Relaxed structures: NbRhPtPd

The amount of Ir in NbRhPtPd was varied, by putting it in place of one Rh atom in cells of 36 and 20 atoms. In each cell the atoms and the lattice relaxed.

NbRhPtPd (I-4m2), relaxed in optB86b-vdW (VASP):
{"group": "I-4m2", "cell": {"a": 3.95, "c": 7.811}, "sites": [["Nb", "2a", 0, 0, 0], ["Pd", "2b", 0, 0, 0.5], ["Pt", "2d", 0, 0.5, 0.75], ["Rh", "2c", 0, 0.5, 0.25]]}

NbRhPtPd (I-4m2), relaxed in HSE06 (our DFT code):
{"group": "I-4m2", "cell": {"a": 3.927, "c": 7.766}, "sites": [["Nb", "2a", 0, 0, 0], ["Pd", "2b", 0, 0, 0.5], ["Pt", "2d", 0, 0.5, 0.75], ["Rh", "2c", 0, 0.5, 0.25]]}

Ir substituting for Rh in NbRhPtPd (I-4m2), 11.1% Ir, relaxed in r2SCAN (our DFT code):
{"group": "I-4m2", "cell": {"a": 11.852, "c": 7.775}, "sites": [["Ir", "2a", 0, 0, 0], ["Nb", "2d", 0, 0.5, 0.75], ["Nb", "8h", 0.1666, 0.3334, 0.25], ["Nb", "8i", 0, 0.1663, 0.7506], ["Pd", "2c", 0, 0.5, 0.25], ["Pd", "8h", 0.1666, 0.3334, 0.75], ["Pd", "8i", 0, 0.1673, 0.2506], ["Pt", "2b", 0, 0, 0.5], ["Pt", "8g", 0.1668, 0.1668, 0], ["Pt", "8i", 0, 0.3334, 0.4995], ["Rh", "8g", 0.1669, 0.1669, 0.5], ["Rh", "8i", 0, 0.3337, 0.9996]]}

Ir substituting for Rh in NbRhPtPd (I-4m2), 11.1% Ir, relaxed in PBEsol (our DFT code):
{"group": "I-4m2", "cell": {"a": 11.767, "c": 7.747}, "sites": [["Ir", "2b", 0, 0, 0.5], ["Nb", "2c", 0, 0.5, 0.25], ["Nb", "8h", 0.1666, 0.3334, 0.75], ["Nb", "8i", 0, 0.1665, 0.2503], ["Pd", "2d", 0, 0.5, 0.75], ["Pd", "8h", 0.1666, 0.3334, 0.25], ["Pd", "8i", 0, 0.1672, 0.7505], ["Pt", "2a", 0, 0, 0], ["Pt", "8g", 0.1668, 0.1668, 0.5], ["Pt", "8i", 0, 0.3334, 0.9995], ["Rh", "8g", 0.1669, 0.1669, 0], ["Rh", "8i", 0, 0.3337, 0.4997]]}

Ir substituting for Rh in NbRhPtPd (I-4m2), 11.1% Ir, relaxed in r2SCAN+SOC (our DFT code):
{"group": "I-4m2", "cell": {"a": 11.842, "c": 7.782}, "sites": [["Ir", "2b", 0, 0, 0.5], ["Nb", "2c", 0, 0.5, 0.25], ["Nb", "8h", 0.1666, 0.3334, 0.75], ["Nb", "8i", 0, 0.1664, 0.2505], ["Pd", "2d", 0, 0.5, 0.75], ["Pd", "8h", 0.1666, 0.3334, 0.25], ["Pd", "8i", 0, 0.1673, 0.7505], ["Pt", "2a", 0, 0, 0], ["Pt", "8g", 0.1668, 0.1668, 0.5], ["Pt", "8i", 0, 0.3334, 0.9994], ["Rh", "8g", 0.1669, 0.1669, 0], ["Rh", "8i", 0, 0.3338, 0.4995]]}

Ir substituting for Rh in NbRhPtPd (I-4m2), 11.1% Ir, relaxed in HSE06 (our DFT code):
{"group": "I-4m2", "cell": {"a": 11.789, "c": 7.762}, "sites": [["Ir", "2a", 0, 0, 0], ["Nb", "2d", 0, 0.5, 0.75], ["Nb", "8h", 0.1666, 0.3333, 0.25], ["Nb", "8i", 0, 0.1663, 0.7506], ["Pd", "2c", 0, 0.5, 0.25], ["Pd", "8h", 0.1666, 0.3334, 0.75], ["Pd", "8i", 0, 0.1673, 0.2506], ["Pt", "2b", 0, 0, 0.5], ["Pt", "8g", 0.1668, 0.1668, 0], ["Pt", "8i", 0, 0.3334, 0.4993], ["Rh", "8g", 0.167, 0.167, 0.5], ["Rh", "8i", 0, 0.3337, 0.9995]]}

Ir substituting for Rh in NbRhPtPd (I-4m2), 20% Ir, relaxed in r2SCAN (our DFT code):
{"group": "I-4", "cell": {"a": 8.822, "c": 7.801}, "sites": [["Ir", "2b", 0, 0, 0.5], ["Nb", "2d", 0, 0.5, 0.75], ["Nb", "8g", 0.0995, 0.8006, 0.2511], ["Pd", "2c", 0, 0.5, 0.25], ["Pd", "8g", 0.1008, 0.799, 0.7503], ["Pt", "2a", 0, 0, 0], ["Pt", "8g", 0.0999, 0.3002, 0.5005], ["Rh", "8g", 0.099, 0.2998, 0.0006]]}

Ir substituting for Rh in NbRhPtPd (I-4m2), 20% Ir, relaxed in PBEsol (our DFT code):
{"group": "I-4", "cell": {"a": 8.762, "c": 7.767}, "sites": [["Ir", "2b", 0, 0, 0.5], ["Nb", "2d", 0, 0.5, 0.75], ["Nb", "8g", 0.0996, 0.8004, 0.2507], ["Pd", "2c", 0, 0.5, 0.25], ["Pd", "8g", 0.1006, 0.7993, 0.7502], ["Pt", "2a", 0, 0, 0], ["Pt", "8g", 0.0999, 0.3002, 0.5005], ["Rh", "8g", 0.0992, 0.2998, 0.0005]]}

Ir substituting for Rh in NbRhPtPd (I-4m2), 20% Ir, relaxed in optB86b-vdW (VASP):
{"group": "I-4", "cell": {"a": 8.834, "c": 7.826}, "sites": [["Ir", "2b", 0, 0, 0.5], ["Nb", "2d", 0, 0.5, 0.75], ["Nb", "8g", 0.0996, 0.8004, 0.2508], ["Pd", "2c", 0, 0.5, 0.25], ["Pd", "8g", 0.1007, 0.7991, 0.7503], ["Pt", "2a", 0, 0, 0], ["Pt", "8g", 0.0999, 0.3004, 0.5005], ["Rh", "8g", 0.0991, 0.2997, 0.0006]]}

Ir substituting for Rh in NbRhPtPd (I-4m2), 20% Ir, relaxed in r2SCAN+SOC (our DFT code):
{"group": "I-4", "cell": {"a": 8.819, "c": 7.8}, "sites": [["Ir", "2b", 0, 0, 0.5], ["Nb", "2d", 0, 0.5, 0.75], ["Nb", "8g", 0.0995, 0.8005, 0.251], ["Pd", "2c", 0, 0.5, 0.25], ["Pd", "8g", 0.1007, 0.7992, 0.7502], ["Pt", "2a", 0, 0, 0], ["Pt", "8g", 0.0999, 0.3002, 0.5006], ["Rh", "8g", 0.099, 0.2997, 0.0006]]}

Ir substituting for Rh in NbRhPtPd (I-4m2), 20% Ir, relaxed in HSE06 (our DFT code):
{"group": "I-4", "cell": {"a": 8.779, "c": 7.782}, "sites": [["Ir", "2b", 0, 0, 0.5], ["Nb", "2d", 0, 0.5, 0.75], ["Nb", "8g", 0.0994, 0.8006, 0.2512], ["Pd", "2c", 0, 0.5, 0.25], ["Pd", "8g", 0.1008, 0.7991, 0.7502], ["Pt", "2a", 0, 0, 0], ["Pt", "8g", 0.0999, 0.3003, 0.5007], ["Rh", "8g", 0.099, 0.2998, 0.0007]]}
